Hexagonal TiZrGe2 from first principles

This crystal was built from TiTaGe2 (Pmm2; itself made from TiSi by substitution) by replacing Ta by Zr.

How was it computed?
The geometry is from PBEsol (our DFT code, 420 eV cutoff) under symmetry constraints. Single-point runs followed with r2SCAN+rVV10 (VASP).

Computing times, on virtual CPUs of a shared Intel Xeon (Granite Rapids) server
Method | k-points | One run
PBEsol (our DFT code) | 5×15×15 | 40 s on 1 CPU
r2SCAN+rVV10 (VASP) | 5×15×15 | not given
One run is the wall time to compute the 4-atom cell from scratch, at fixed geometry with those k-points, plus any analysis of its bands, orbitals and charges, which differs between methods.

The density of states is a broadened average over interpolated bands, and can be 20% or more from the value at the Fermi level itself. The Fermi velocity is from interpolated bands, which at times puts it 10 to 20% too low.

Where are the atoms?
The crystal is hexagonal (P-6m2). Its primitive cell in POSCAR format:
TiZrGe2
1.0
0 -8.6689 0
1.5236 0 2.6389
-1.5236 0 2.6389
Ti Ge Zr
1 2 1
Direct
0 0.9674 0.9674
0.2378 0.6341 0.6341
0.7622 0.6341 0.6341
0.5 0.9674 0.9674

What is known of its stability?
At 0 K, PBEsol finds no imaginary vibration at the zone centre.

What does the calculation predict?
Property | Method and value
Formation energy (eV/atom) | PBEsol gives −0.491
Volume per atom (Å³) | PBEsol gives 17.43
Bulk modulus (GPa) | PBEsol gives 121
Density of states at E_F (states/eV per atom) | PBEsol gives 0.88, r2SCAN+rVV10 gives 0.68
Shear modulus (GPa) | PBEsol gives 50
Debye temperature from elasticity (K) | PBEsol gives 349
Highest phonon at Γ (cm⁻¹) | PBEsol gives 311
Mean Fermi velocity (10⁵ m/s) | PBEsol gives 3.6, r2SCAN+rVV10 gives 4.3

It has no band gap in PBEsol, and the states at the Fermi level are mainly Ti d and Zr d. The machine-learned potential SevenNet-l3i5 has no result, as it relaxes the parent to another structure.